Relaxed structures from a DFT study of Ru on Nb's site in LiNbO3 (R3c)

They can include metastable forms and reference structures, such as a clean host or a free molecule. Learned potentials proposed many of the starting structures, and made any amorphous part.

A periodic cell (Li38Nb37O114Ru, atomic moments summing to 2.8 μB), relaxed in r2SCAN:
190
Lattice="7.7065 10.3818 4.6279 12.8441 -1.4831 -4.6279 -5.1376 11.8649 -4.6279" pbc="T T T"
Li 7.709 10.389 -9.244
O 8.362 8.953 -7.612
O 6.143 10.529 -7.617
O 8.613 11.66 -7.62
Li 5.161 8.907 -6.93
Li 10.262 8.907 -6.925
Li 7.711 13.324 -6.927
Ru 7.707 10.384 -6.319
Nb 10.278 5.931 -6.238
Nb 2.566 10.383 -6.237
Nb 10.277 14.836 -6.238
O 12.162 3.027 -5.364
O 9.281 4.569 -5.363
O 6.817 5.758 -5.364
O 11.953 5.756 -5.36
O 4.475 7.483 -5.372
O 9.59 7.469 -5.363
O 1.574 9.018 -5.362
O 11.831 9.036 -5.372
O 6.745 9.075 -5.365
O -0.893 10.204 -5.361
O 4.238 10.214 -5.357
O 9.316 10.211 -5.362
O 1.883 11.926 -5.363
O 7.052 11.87 -5.369
O 12.159 11.927 -5.368
O 4.143 13.468 -5.365
O 9.288 13.471 -5.363
O 6.809 14.634 -5.366
O 11.953 14.656 -5.36
O 9.592 16.375 -5.362
O 11.851 17.92 -5.361
Li 5.149 11.853 -4.651
Li 10.277 2.97 -4.621
Li 2.583 7.421 -4.623
Li 7.718 7.438 -4.648
Li 12.837 7.427 -4.624
Li 0.002 11.866 -4.62
Li 10.261 11.869 -4.644
Li 7.704 16.304 -4.622
Li 12.845 16.316 -4.619
Nb 10.278 0.003 -3.913
Nb 12.85 4.45 -3.925
Nb 7.707 4.454 -3.924
Nb -0.002 8.896 -3.925
Nb 5.165 8.913 -3.94
Nb 10.254 8.913 -3.94
Nb -2.568 13.346 -3.915
Nb 2.571 13.349 -3.924
Nb 7.707 13.322 -3.94
Nb 12.843 13.347 -3.924
Nb 10.275 17.803 -3.923
Nb 15.411 17.8 -3.913
O 3.255 5.99 -3.05
O 6.138 7.536 -3.058
O 11.258 7.553 -3.052
O 3.481 8.718 -3.051
O 13.735 8.721 -3.051
O 10.955 10.447 -3.06
O 6.026 13.161 -3.06
O 8.382 14.872 -3.051
O 6.13 16.435 -3.05
O 13.733 17.618 -3.05
O 8.596 -0.178 -3.048
O 5.819 1.54 -3.045
O 10.963 1.543 -3.048
O 3.561 3.087 -3.043
O 8.701 3.089 -3.05
O 13.836 3.084 -3.046
O 6.03 4.269 -3.047
O 11.171 4.27 -3.049
O 8.393 5.989 -3.046
O 13.526 5.993 -3.047
O 0.998 7.539 -3.049
O -1.679 8.722 -3.047
O 8.592 8.721 -3.045
O 0.683 10.437 -3.048
O 5.827 10.445 -3.04
O 16.098 10.439 -3.043
O -1.576 11.983 -3.049
O 3.56 11.987 -3.046
O 8.702 11.98 -3.043
O 13.838 11.986 -3.047
O 0.892 13.168 -3.049
O 11.167 13.169 -3.049
O 16.308 13.167 -3.045
O -1.882 14.89 -3.048
O 3.252 14.89 -3.047
O 13.529 14.888 -3.049
O 0.994 16.439 -3.045
O 11.266 16.437 -3.047
O 16.406 16.433 -3.048
O 3.462 17.62 -3.043
O 8.598 17.614 -3.049
O 10.965 19.34 -3.045
Li 7.705 1.486 -2.307
Li 0.005 5.935 -2.306
Li 5.141 5.936 -2.309
Li 10.279 5.938 -2.31
Li 15.412 5.935 -2.305
Li 2.574 10.377 -2.311
Li 7.71 10.382 -2.317
Li 12.841 10.383 -2.31
Li 0.003 14.834 -2.306
Li 5.14 14.829 -2.31
Li 10.271 14.83 -2.31
Li 15.414 14.829 -2.307
Li 7.707 19.277 -2.306
Nb -0.004 2.965 -1.607
Nb 5.136 2.967 -1.606
Nb 10.272 2.97 -1.611
Nb 2.577 7.424 -1.615
Nb 7.704 7.417 -1.612
Nb 12.837 7.42 -1.614
Nb 17.987 7.415 -1.606
Nb 0.005 11.871 -1.612
Nb 5.141 11.868 -1.611
Nb 10.276 11.863 -1.612
Nb 15.414 11.865 -1.606
Nb 2.569 16.317 -1.606
Nb 7.708 16.306 -1.614
Nb 12.845 16.31 -1.61
Nb 5.137 20.769 -1.607
O 1.88 0.06 -0.724
O 4.141 1.606 -0.724
O 1.665 2.781 -0.713
O 6.813 2.791 -0.733
O 4.454 4.509 -0.733
O 9.592 4.51 -0.733
O 1.58 6.06 -0.735
O 6.711 6.053 -0.735
O 11.85 6.053 -0.734
O 4.249 7.241 -0.73
O 9.381 7.237 -0.732
O 14.514 7.241 -0.733
O 1.887 8.961 -0.735
O 7.023 8.958 -0.732
O 12.158 8.96 -0.735
O 17.311 8.954 -0.716
O 4.143 10.507 -0.733
O 9.283 10.502 -0.73
O 14.419 10.503 -0.733
O 19.559 10.499 -0.722
O 1.675 11.689 -0.73
O 6.814 11.689 -0.728
O 11.953 11.686 -0.733
O 17.089 11.686 -0.723
O 4.455 13.41 -0.736
O 9.595 13.406 -0.734
O 14.729 13.407 -0.735
O 6.712 14.948 -0.733
O 1.576 14.953 -0.734
O 11.851 14.951 -0.732
O 4.245 16.138 -0.731
O 9.385 16.136 -0.733
O 7.026 17.85 -0.736
O 1.888 17.859 -0.726
O 4.141 19.416 -0.714
O 1.679 20.593 -0.719
Li 2.569 4.451 0.007
Li 7.706 4.452 0.01
Li 5.139 8.904 0.01
Li 10.274 8.899 0.01
Li 15.415 8.9 0.008
Li 7.71 13.349 0.01
Li 12.845 13.348 0.01
Li 2.572 13.351 0.01
Li 5.139 17.8 0.008
Nb 5.139 5.935 0.705
Nb 10.274 5.935 0.706
Nb 2.571 10.382 0.707
Nb 7.707 10.383 0.705
Nb 12.843 10.382 0.705
Nb 5.139 14.831 0.704
Nb 10.275 14.83 0.706
O 3.461 5.756 1.578
O 5.825 7.475 1.586
O 10.957 7.475 1.587
O 3.565 9.022 1.588
O 8.699 9.021 1.585
O 13.834 9.018 1.578
O 6.031 10.202 1.585
O 11.165 10.204 1.585
O 8.39 11.923 1.585
O 6.131 13.467 1.585
O 8.599 14.649 1.586
O 5.825 16.371 1.578
Li 7.709 7.418 2.33
Li 5.139 11.864 2.33
Li 10.274 11.867 2.33

A periodic cell (Li38Nb37O114Ru, charge +2, atomic moments summing to 0.9 μB), relaxed in r2SCAN:
190
Lattice="7.7065 10.3818 4.6279 12.8441 -1.4831 -4.6279 -5.1376 11.8649 -4.6279" pbc="T T T"
O 8.344 8.977 -7.617
O 6.22 10.528 -7.615
O 8.578 11.673 -7.624
Li 5.105 8.904 -6.959
Li 10.281 8.855 -6.995
Li 7.731 13.37 -6.954
Ru 7.68 10.388 -6.343
Nb 10.282 5.93 -6.241
Nb 2.56 10.37 -6.234
Nb 10.274 14.835 -6.237
O 9.199 10.291 -5.462
O 12.152 3.025 -5.356
O 9.283 4.587 -5.355
O 6.826 5.751 -5.353
O 4.502 7.502 -5.365
O 9.588 7.525 -5.403
O 6.801 9.109 -5.405
O 11.783 9.052 -5.37
O -0.889 10.21 -5.355
O 4.28 10.188 -5.394
O 6.998 11.785 -5.414
O 1.894 11.912 -5.356
O 12.15 11.936 -5.354
O 4.135 13.458 -5.353
O 9.254 13.452 -5.39
O 6.813 14.601 -5.368
O 11.944 14.652 -5.353
O 11.855 17.909 -5.353
O 11.943 5.769 -5.345
O 1.583 9.015 -5.346
O 9.587 16.366 -5.348
Li 10.273 2.994 -4.626
Li 2.571 7.4 -4.623
Li 7.738 7.395 -4.623
Li 12.863 7.422 -4.63
Li 5.093 11.845 -4.592
Li 0.004 11.863 -4.624
Li 10.291 11.943 -4.582
Li 7.695 16.322 -4.625
Li 12.836 16.308 -4.62
Nb 10.259 0.046 -3.971
Nb 7.704 4.447 -3.912
Nb 12.831 4.446 -3.908
Nb 10.314 8.824 -3.913
Nb 0.002 8.91 -3.908
Nb 5.086 8.913 -3.91
Nb -2.573 13.348 -3.926
Nb 2.561 13.351 -3.914
Nb 7.722 13.397 -3.922
Nb 12.85 13.359 -3.919
Nb 10.285 17.779 -3.905
Nb 15.395 17.785 -3.929
O 3.246 6.001 -3.051
O 8.397 5.988 -3.053
O 6.14 7.558 -3.092
O -1.68 8.721 -3.051
O 8.576 8.734 -3.129
O 13.715 8.706 -3.053
O 10.927 10.433 -3.104
O 5.819 10.452 -3.072
O 8.699 11.962 -3.125
O 6.038 13.155 -3.082
O 11.169 13.171 -3.057
O 6.142 16.432 -3.052
O 8.634 -0.196 -3.041
O 5.81 1.537 -3.048
O 10.98 1.508 -3.021
O 3.555 3.085 -3.04
O 8.712 3.071 -3.047
O 13.834 3.09 -3.044
O 6.033 4.266 -3.035
O 11.159 4.255 -3.033
O 13.516 5.989 -3.031
O 0.991 7.544 -3.034
O 11.238 7.502 -3.016
O 3.45 8.748 -3.029
O 16.096 10.433 -3.033
O 0.669 10.452 -3.029
O -1.624 11.984 -3.021
O 3.551 11.987 -3.046
O 13.841 11.989 -3.034
O 0.869 13.165 -3.044
O 16.311 13.164 -3.04
O -1.899 14.884 -3.042
O 3.243 14.889 -3.036
O 8.413 14.872 -3.026
O 13.536 14.902 -3.041
O 0.995 16.446 -3.049
O 11.28 16.427 -3.03
O 16.4 16.451 -3.04
O 3.463 17.623 -3.038
O 8.604 17.609 -3.034
O 13.736 17.644 -3.033
O 10.962 19.33 -3.042
Li 7.702 10.384 -2.353
Li 7.697 1.474 -2.302
Li -0.005 5.933 -2.305
Li 5.136 5.943 -2.319
Li 10.263 5.902 -2.271
Li 15.416 5.926 -2.303
Li 2.552 10.399 -2.28
Li 12.828 10.373 -2.322
Li -0.004 14.844 -2.308
Li 5.141 14.829 -2.314
Li 10.295 14.827 -2.282
Li 15.423 14.83 -2.299
Li 7.707 19.284 -2.306
Nb -0.007 2.97 -1.61
Nb 5.128 2.965 -1.603
Nb 10.251 2.959 -1.601
Nb 2.554 7.401 -1.59
Nb 7.702 7.425 -1.624
Nb 12.877 7.406 -1.581
Nb 17.989 7.399 -1.607
Nb -0.004 11.891 -1.606
Nb 5.143 11.865 -1.61
Nb 10.267 11.853 -1.625
Nb 15.394 11.86 -1.616
Nb 2.573 16.317 -1.606
Nb 7.696 16.336 -1.587
Nb 12.859 16.306 -1.598
Nb 5.139 20.772 -1.603
O 7.021 8.964 -0.754
O 9.277 10.495 -0.756
O 11.946 11.665 -0.756
O 1.874 0.063 -0.725
O 4.13 1.602 -0.707
O 1.656 2.783 -0.712
O 6.805 2.78 -0.729
O 4.45 4.504 -0.726
O 9.595 4.497 -0.72
O 1.564 6.045 -0.72
O 6.704 6.07 -0.75
O 11.853 6.055 -0.723
O 4.241 7.241 -0.733
O 9.376 7.235 -0.742
O 14.54 7.238 -0.715
O 17.325 8.939 -0.702
O 1.887 8.957 -0.725
O 12.163 8.951 -0.733
O 4.136 10.516 -0.727
O 14.434 10.5 -0.723
O 19.568 10.486 -0.723
O 1.65 11.686 -0.714
O 6.817 11.692 -0.744
O 17.103 11.682 -0.707
O 4.463 13.416 -0.741
O 9.598 13.397 -0.744
O 14.739 13.4 -0.726
O 1.571 14.959 -0.729
O 6.714 14.956 -0.728
O 11.858 14.961 -0.72
O 4.24 16.146 -0.723
O 9.379 16.132 -0.728
O 1.883 17.866 -0.714
O 7.015 17.868 -0.72
O 4.143 19.427 -0.705
O 1.684 20.597 -0.717
Li 2.559 4.447 0.016
Li 7.697 4.457 0.007
Li 5.138 8.905 0.002
Li 10.27 8.897 0.004
Li 15.43 8.888 0.021
Li 2.575 13.349 0.004
Li 7.71 13.345 0.003
Li 12.837 13.337 0.007
Li 5.134 17.812 0.015
Nb 5.134 5.935 0.703
Nb 10.278 5.94 0.715
Nb 2.566 10.372 0.718
Nb 7.705 10.38 0.698
Nb 12.836 10.377 0.705
Nb 5.138 14.829 0.705
Nb 10.269 14.831 0.712
O 3.458 5.747 1.591
O 5.823 7.473 1.588
O 10.957 7.476 1.594
O 3.558 9.019 1.599
O 8.705 9.025 1.579
O 13.852 9.024 1.59
O 6.031 10.192 1.578
O 11.167 10.206 1.586
O 8.381 11.924 1.578
O 6.125 13.469 1.59
O 8.595 14.649 1.59
O 5.81 16.382 1.595
Li 7.714 7.425 2.311
Li 5.146 11.849 2.298
Li 10.261 11.863 2.313
Li 7.719 10.38 4.583

A periodic cell (Li16Nb15O48Ru, charge +3), relaxed in HSE06:
80
Lattice="-5.1376 -8.8986 0 -10.2753 0 0 -5.1376 -2.9662 -9.2559" pbc="T T T"
Li -12.832 -7.338 -9.252
Li -7.767 -7.399 -9.248
Nb -17.884 -10.388 -8.618
Nb -12.852 -10.34 -8.567
Nb -10.281 -5.922 -8.575
Nb -15.409 -5.895 -8.519
O -14.447 -10.635 -7.656
O -9.247 -7.202 -7.676
O -11.904 -6.19 -7.678
O -14.785 -4.368 -7.661
O -9.689 -4.392 -7.674
O -9.404 -10.713 -7.608
O -17.415 -8.893 -7.646
O -12.186 -8.901 -7.609
O -14.399 -7.211 -7.648
O -6.761 -6.125 -7.628
O -11.903 -2.792 -7.605
O -6.633 -2.779 -7.609
Li -10.251 -8.755 -7
Li -12.804 -4.524 -7.032
Li -7.793 -4.452 -7.024
Li -15.407 -8.889 -6.914
Ru -5.148 -2.867 -6.351
Nb -12.861 -7.406 -6.231
Nb -7.707 -7.39 -6.233
Nb -10.282 -2.962 -6.225
O -5.943 -4.183 -5.564
O -10.959 -10.465 -5.451
O -13.944 -3.052 -5.468
O -16.024 -10.34 -5.358
O -13.863 -8.699 -5.35
O -8.781 -8.697 -5.379
O -13.447 -5.839 -5.364
O -8.624 -3.229 -5.359
O -16.37 -7.641 -5.349
O -11.216 -7.649 -5.324
O -8.307 -5.847 -5.335
O -11.322 -4.259 -5.33
Li -10.283 -5.922 -4.761
Li -7.664 -10.244 -4.588
Li -15.342 -6.004 -4.592
Li -7.835 -1.491 -4.569
Nb -15.415 -8.889 -3.914
Nb -10.238 -8.773 -3.862
Nb -12.779 -4.531 -3.862
Nb -7.826 -4.456 -3.858
O -11.888 -9.114 -3.067
O -6.715 -5.726 -3.076
O -4.215 -4.665 -3.106
O -12.237 -2.938 -3.076
O -7.073 -2.92 -3.112
O -4.139 -1.304 -3.119
O -6.78 -9.122 -3.05
O -14.793 -7.361 -3.044
O -9.593 -7.334 -2.955
O -9.266 -1.302 -3.045
O -11.846 -5.809 -2.948
O -9.401 -4.629 -2.95
Li -12.899 -7.473 -2.369
Li -5.138 -2.958 -2.397
Li -7.638 -7.435 -2.343
Li -10.299 -2.881 -2.312
Nb -5.147 -5.91 -1.609
Nb -7.698 -1.484 -1.613
Nb -2.584 -1.491 -1.617
Nb -10.27 -5.894 -1.514
O -8.314 -8.863 -0.716
O -13.471 -8.847 -0.745
O -6.155 -7.232 -0.733
O -13.813 -6.163 -0.687
O -10.94 -4.431 -0.655
O -5.781 -4.401 -0.742
O -8.718 -2.771 -0.725
O -3.592 -2.791 -0.749
O -11.225 -1.721 -0.735
O -6.073 -1.696 -0.735
O -11.252 -7.275 -0.644
O -8.639 -6.11 -0.638
Li -15.412 -8.913 -0.206
Li -5.065 -0.062 -0.012

A periodic cell (Li16Nb15O48Ru, charge +2, net moment 1 μB), relaxed in HSE06:
80
Lattice="-5.1376 -8.8986 0 -10.2753 0 0 -5.1376 -2.9662 -9.2559" pbc="T T T"
Li -7.734 -7.416 -9.248
Nb -12.834 -10.35 -8.57
Nb -10.266 -5.934 -8.564
Nb -18.005 -10.38 -8.524
Nb -15.417 -5.926 -8.529
O -14.427 -10.638 -7.651
O -9.256 -7.224 -7.669
O -11.904 -6.19 -7.679
O -9.672 -4.409 -7.664
O -9.375 -10.594 -7.638
O -17.367 -8.864 -7.646
O -12.194 -8.895 -7.624
O -14.403 -7.226 -7.645
O -6.77 -6.136 -7.645
O -14.814 -4.395 -7.62
O -11.875 -2.787 -7.625
O -6.597 -2.796 -7.636
Li -10.24 -8.848 -6.989
Li -12.8 -4.519 -7.039
Li -7.771 -4.465 -6.988
Li -15.409 -8.9 -6.931
Ru -5.179 -2.961 -6.321
Nb -12.848 -7.413 -6.229
Nb -7.7 -7.414 -6.231
Nb -10.289 -2.962 -6.232
O -13.946 -3.072 -5.523
O -10.982 -10.489 -5.437
O -16.031 -10.341 -5.356
O -8.756 -8.711 -5.359
O -13.444 -5.851 -5.366
O -6.069 -4.202 -5.419
O -13.853 -8.708 -5.348
O -11.21 -7.657 -5.33
O -16.358 -7.639 -5.34
O -8.307 -5.87 -5.346
O -11.332 -4.263 -5.342
O -8.648 -3.22 -5.348
Li -10.25 -5.93 -4.702
Li -7.667 -10.264 -4.585
Li -15.367 -5.972 -4.629
Li -7.784 -1.502 -4.587
Nb -15.402 -8.892 -3.905
Nb -10.248 -8.814 -3.877
Nb -12.767 -4.542 -3.865
Nb -7.783 -4.454 -3.874
O -11.894 -9.128 -3.059
O -6.704 -5.742 -3.063
O -4.205 -4.661 -3.114
O -12.228 -2.945 -3.078
O -7.093 -2.93 -3.052
O -4.135 -1.317 -3.104
O -6.775 -9.124 -3.047
O -14.774 -7.371 -3.035
O -9.608 -7.366 -2.968
O -11.841 -5.818 -2.962
O -9.379 -4.666 -2.988
O -9.271 -1.307 -3.033
Li -5.138 -2.966 -2.384
Li -12.872 -7.47 -2.297
Li -7.649 -7.433 -2.343
Li -10.281 -2.931 -2.322
Nb -5.133 -5.917 -1.614
Nb -7.699 -1.483 -1.597
Nb -2.572 -1.493 -1.611
Nb -10.275 -5.935 -1.512
O -8.317 -8.875 -0.714
O -13.464 -8.847 -0.73
O -11.258 -7.25 -0.66
O -6.142 -7.233 -0.735
O -13.792 -6.145 -0.713
O -10.92 -4.422 -0.673
O -5.767 -4.404 -0.745
O -8.716 -2.77 -0.703
O -3.58 -2.797 -0.742
O -11.22 -1.716 -0.727
O -6.072 -1.696 -0.72
O -8.623 -6.131 -0.647
Li -15.393 -8.902 -0.119
Li -7.688 -4.392 -0.005
Li -5.113 -0.029 0

A periodic cell (Li16Nb15O48Ru, charge +1, net moment 2 μB), relaxed in HSE06:
80
Lattice="-5.1376 -8.8986 0 -10.2753 0 0 -5.1376 -2.9662 -9.2559" pbc="T T T"
Nb -10.267 -5.927 -8.553
Nb -17.988 -10.377 -8.531
Nb -12.827 -10.392 -8.542
Nb -15.422 -5.916 -8.535
O -14.457 -10.623 -7.66
O -17.347 -8.856 -7.655
O -14.407 -7.219 -7.653
O -9.262 -7.234 -7.672
O -11.905 -6.173 -7.672
O -6.774 -6.146 -7.659
O -9.652 -4.412 -7.659
O -11.856 -2.792 -7.655
O -9.337 -10.588 -7.617
O -12.206 -8.889 -7.637
O -14.828 -4.378 -7.627
O -6.662 -2.814 -7.638
Li -10.252 -8.874 -6.983
Li -12.829 -4.487 -7.005
Li -15.408 -8.9 -6.946
Li -7.711 -4.452 -6.944
Ru -5.153 -2.948 -6.296
Nb -12.85 -7.419 -6.237
Nb -7.703 -7.416 -6.232
Nb -10.285 -2.958 -6.232
O -10.97 -10.475 -5.433
O -16.043 -10.335 -5.359
O -13.854 -8.717 -5.354
O -8.748 -8.725 -5.367
O -13.459 -5.876 -5.361
O -8.318 -5.883 -5.353
O -11.33 -4.259 -5.358
O -6.096 -4.233 -5.357
O -13.913 -3.153 -5.416
O -11.208 -7.662 -5.341
O -16.357 -7.632 -5.342
O -8.663 -3.197 -5.336
Li -10.257 -5.912 -4.666
Li -7.7 -10.332 -4.643
Li -15.397 -5.921 -4.648
Li -7.762 -1.503 -4.609
Nb -15.411 -8.89 -3.909
Nb -10.249 -8.83 -3.893
Nb -12.811 -4.513 -3.892
Nb -7.71 -4.446 -3.909
O -11.897 -9.123 -3.063
O -4.197 -4.679 -3.053
O -12.23 -2.937 -3.076
O -4.144 -1.324 -3.1
O -6.779 -9.118 -3.046
O -14.775 -7.376 -3.033
O -9.611 -7.377 -2.995
O -11.835 -5.787 -3.006
O -6.697 -5.754 -3.043
O -9.339 -4.677 -3.021
O -7.084 -2.922 -3.036
O -9.274 -1.306 -3.035
Li -5.138 -2.971 -2.365
Li -12.85 -7.441 -2.306
Li -7.664 -7.421 -2.321
Li -10.27 -2.955 -2.343
Nb -5.138 -5.926 -1.601
Nb -7.701 -1.476 -1.598
Nb -2.574 -1.488 -1.619
Nb -10.257 -5.916 -1.547
O -8.332 -8.87 -0.726
O -13.47 -8.845 -0.726
O -11.263 -7.233 -0.702
O -6.142 -7.246 -0.722
O -13.787 -6.149 -0.704
O -8.63 -6.139 -0.673
O -10.912 -4.402 -0.701
O -5.771 -4.409 -0.73
O -8.714 -2.767 -0.701
O -3.58 -2.794 -0.742
O -11.223 -1.708 -0.728
O -6.073 -1.691 -0.718
Li -15.4 -8.892 -0.05
Li -7.696 -4.42 -0.004
Li -2.582 -4.448 -0.005
Li -5.128 -0.005 -0.007

A periodic cell (Li16Nb15O48Ru, net moment 3 μB), relaxed in HSE06:
80
Lattice="-5.1376 -8.8986 0 -10.2753 0 0 -5.1376 -2.9662 -9.2559" pbc="T T T"
Nb -17.979 -10.38 -8.541
Nb -12.839 -10.379 -8.54
Nb -15.409 -5.927 -8.541
Nb -10.272 -5.931 -8.539
O -14.481 -10.603 -7.669
O -17.347 -8.861 -7.663
O -12.211 -8.864 -7.664
O -14.412 -7.243 -7.665
O -9.28 -7.244 -7.658
O -11.91 -6.151 -7.665
O -6.772 -6.155 -7.676
O -9.64 -4.416 -7.656
O -11.845 -2.792 -7.669
O -9.329 -10.62 -7.622
O -14.804 -4.418 -7.608
O -6.7 -2.772 -7.613
Li -15.41 -8.901 -6.956
Li -10.272 -8.925 -6.947
Li -12.855 -4.441 -6.945
Li -7.681 -4.45 -6.948
Ru -5.138 -2.962 -6.305
Nb -12.847 -7.416 -6.231
Nb -7.702 -7.416 -6.231
Nb -10.278 -2.957 -6.231
O -10.889 -10.381 -5.354
O -16.051 -10.338 -5.357
O -13.85 -8.728 -5.355
O -13.477 -5.899 -5.35
O -8.32 -5.884 -5.363
O -11.302 -4.261 -5.36
O -8.705 -8.72 -5.348
O -16.348 -7.623 -5.346
O -11.217 -7.647 -5.349
O -6.123 -4.234 -5.347
O -13.834 -3.175 -5.343
O -8.657 -3.175 -5.335
Li -7.723 -10.375 -4.662
Li -15.398 -5.906 -4.673
Li -7.696 -1.499 -4.673
Li -10.263 -5.929 -4.639
Nb -15.41 -8.896 -3.911
Nb -10.275 -8.919 -3.927
Nb -12.859 -4.436 -3.926
Nb -7.681 -4.438 -3.928
O -11.916 -9.126 -3.046
O -6.773 -9.112 -3.036
O -14.774 -7.385 -3.026
O -9.654 -7.392 -3.037
O -6.701 -5.762 -3.041
O -11.853 -5.743 -3.036
O -9.329 -4.679 -3.047
O -4.206 -4.673 -3.032
O -12.215 -2.922 -3.043
O -7.078 -2.93 -3.023
O -9.283 -1.312 -3.03
O -4.136 -1.308 -3.026
Li -7.717 -7.42 -2.354
Li -10.262 -2.983 -2.355
Li -12.83 -7.409 -2.341
Li -5.133 -2.97 -2.343
Nb -10.273 -5.926 -1.609
Nb -5.145 -5.93 -1.601
Nb -7.706 -1.475 -1.601
Nb -2.564 -1.484 -1.6
O -13.484 -8.857 -0.717
O -8.331 -8.866 -0.711
O -11.289 -7.236 -0.729
O -6.141 -7.247 -0.715
O -8.649 -6.151 -0.713
O -13.796 -6.148 -0.698
O -10.902 -4.408 -0.727
O -5.776 -4.411 -0.726
O -8.712 -2.78 -0.71
O -3.571 -2.794 -0.724
O -11.212 -1.689 -0.705
O -6.079 -1.691 -0.715
Li -15.41 -8.889 -0.023
Li -10.272 -8.888 -0.024
Li -12.837 -4.45 -0.019
Li -7.709 -4.439 -0.019

A periodic cell (Li16Nb15O48Ru, charge -1, net moment 2 μB), relaxed in HSE06:
80
Lattice="-5.1376 -8.8986 0 -10.2753 0 0 -5.1376 -2.9662 -9.2559" pbc="T T T"
Nb -17.964 -10.369 -8.562
Nb -15.41 -5.948 -8.556
Nb -12.836 -10.372 -8.542
Nb -10.269 -5.931 -8.53
O -14.474 -10.601 -7.667
O -12.206 -8.859 -7.663
O -17.334 -8.849 -7.667
O -14.408 -7.263 -7.672
O -9.29 -7.252 -7.656
O -6.784 -6.158 -7.689
O -11.914 -6.14 -7.665
O -9.631 -4.419 -7.651
O -11.835 -2.786 -7.678
O -9.307 -10.589 -7.649
O -14.811 -4.458 -7.615
O -6.685 -2.762 -7.612
Li -15.411 -8.902 -6.964
Li -10.275 -8.947 -6.919
Li -7.649 -4.45 -6.93
Li -12.87 -4.424 -6.946
Ru -5.106 -2.953 -6.354
Nb -12.851 -7.408 -6.226
Nb -7.701 -7.416 -6.231
Nb -10.28 -2.96 -6.226
O -16.059 -10.333 -5.358
O -13.846 -8.732 -5.352
O -13.499 -5.898 -5.354
O -8.336 -5.894 -5.365
O -11.302 -4.266 -5.365
O -10.887 -10.305 -5.292
O -8.687 -8.716 -5.342
O -16.34 -7.617 -5.345
O -11.225 -7.611 -5.349
O -6.191 -4.237 -5.284
O -13.826 -3.186 -5.341
O -8.674 -3.159 -5.324
Li -7.737 -10.381 -4.667
Li -5.144 -5.885 -4.682
Li -7.676 -1.505 -4.664
Li -10.259 -5.93 -4.618
Nb -10.32 -8.981 -3.965
Nb -7.614 -4.444 -3.962
Nb -15.409 -8.894 -3.91
Nb -12.875 -4.421 -3.936
O -11.871 -5.733 -3.05
O -9.329 -4.692 -3.058
O -11.941 -9.115 -3.015
O -6.772 -9.107 -3.032
O -14.767 -7.387 -3.024
O -9.675 -7.394 -3.049
O -6.698 -5.784 -3.015
O -4.215 -4.668 -3.027
O -12.214 -2.918 -3.042
O -7.092 -2.929 -2.987
O -9.293 -1.314 -3.025
O -4.13 -1.307 -3.011
Li -7.749 -7.425 -2.363
Li -10.252 -3.012 -2.361
Li -12.819 -7.398 -2.334
Li -5.14 -2.965 -2.339
Nb -10.243 -5.935 -1.673
Nb -5.15 -5.935 -1.6
Nb -7.702 -1.474 -1.601
Nb -2.568 -1.485 -1.6
O -13.489 -8.859 -0.709
O -8.329 -8.871 -0.701
O -6.129 -7.255 -0.704
O -11.288 -7.225 -0.746
O -8.635 -6.168 -0.719
O -13.789 -6.139 -0.711
O -10.889 -4.42 -0.747
O -5.778 -4.415 -0.718
O -8.714 -2.78 -0.704
O -3.571 -2.798 -0.721
O -11.213 -1.69 -0.71
O -6.075 -1.691 -0.706
Li -10.278 -8.871 -0.032
Li -12.813 -4.454 -0.028
Li -7.718 -4.449 -0.026
Li -10.262 0 -0.003

A periodic cell (Li16Nb15O48Ru, charge -2, net moment 1 μB), relaxed in HSE06:
80
Lattice="-5.1376 -8.8986 0 -10.2753 0 0 -5.1376 -2.9662 -9.2559" pbc="T T T"
Li -10.267 -11.854 -9.24
Nb -17.961 -10.369 -8.569
Nb -12.856 -10.367 -8.558
Nb -15.407 -5.948 -8.557
Nb -10.273 -5.93 -8.523
O -14.496 -10.588 -7.669
O -9.269 -10.577 -7.655
O -12.211 -8.852 -7.671
O -17.321 -8.836 -7.669
O -14.412 -7.264 -7.667
O -9.297 -7.256 -7.651
O -6.789 -6.15 -7.678
O -11.915 -6.13 -7.655
O -11.819 -2.795 -7.682
O -14.824 -4.456 -7.616
O -9.618 -4.422 -7.65
O -6.721 -2.753 -7.65
Li -15.414 -8.907 -6.979
Li -10.28 -8.975 -6.924
Li -12.89 -4.39 -6.926
Li -7.629 -4.431 -6.932
Ru -5.137 -2.948 -6.391
Nb -12.851 -7.414 -6.224
Nb -7.697 -7.422 -6.236
Nb -10.277 -2.961 -6.228
O -16.063 -10.338 -5.351
O -8.35 -5.908 -5.356
O -11.268 -4.282 -5.361
O -10.885 -10.299 -5.296
O -13.844 -8.744 -5.349
O -8.678 -8.725 -5.346
O -16.339 -7.615 -5.339
O -11.222 -7.612 -5.35
O -13.501 -5.924 -5.341
O -13.76 -3.233 -5.293
O -8.666 -3.152 -5.332
O -6.202 -4.261 -5.237
Li -5.129 -5.877 -4.657
Li -7.663 -1.523 -4.675
Li -2.614 -1.504 -4.689
Li -10.275 -5.934 -4.6
Nb -10.319 -8.994 -3.976
Nb -7.589 -4.46 -3.985
Nb -12.899 -4.358 -3.971
Nb -15.412 -8.897 -3.909
O -9.666 -7.4 -3.062
O -11.856 -5.735 -3.061
O -9.342 -4.685 -3.055
O -11.941 -9.113 -3.009
O -6.772 -9.098 -3.027
O -14.762 -7.393 -3.022
O -6.7 -5.799 -2.992
O -4.21 -4.677 -3.005
O -12.192 -2.907 -3.008
O -7.101 -2.925 -2.982
O -9.303 -1.316 -3.018
O -4.129 -1.319 -3.011
Li -12.801 -7.374 -2.354
Li -7.767 -7.414 -2.351
Li -10.246 -3.026 -2.364
Li -5.146 -2.973 -2.351
Nb -10.27 -5.916 -1.717
Nb -5.147 -5.93 -1.598
Nb -7.696 -1.479 -1.608
Nb -2.567 -1.486 -1.597
O -11.286 -7.227 -0.76
O -13.486 -8.865 -0.708
O -8.346 -8.864 -0.714
O -6.122 -7.255 -0.705
O -8.643 -6.165 -0.737
O -13.781 -6.135 -0.709
O -10.896 -4.404 -0.738
O -5.778 -4.412 -0.71
O -8.715 -2.779 -0.696
O -3.569 -2.796 -0.712
O -11.219 -1.673 -0.695
O -6.074 -1.694 -0.703
Li -10.294 -8.851 -0.032
Li -12.802 -4.455 -0.029
Li -7.727 -4.471 -0.039
